Relaxed structures: CoSi2

Films of CoSi2 with (111) faces were cut to different thicknesses. Each has the bulk's composition, and bare surfaces. The in-plane lattice was held at the bulk's, and all atoms relaxed.

The (111) surface of CoSi2 (Fm-3m), 9.2 Å film, relaxed in PBEsol (VASP):
9
Lattice="3.7569 0 0 -1.8784 3.2535 0 0 0 20.669" pbc="T T F"
Si 0 0 6.577
Co 0 2.169 7.235
Si 1.878 1.085 8.031
Si 0 2.169 9.536
Co 1.878 1.085 10.334
Si 0 0 11.133
Si 1.878 1.085 12.638
Co 0 0 13.434
Si 0 2.169 14.092
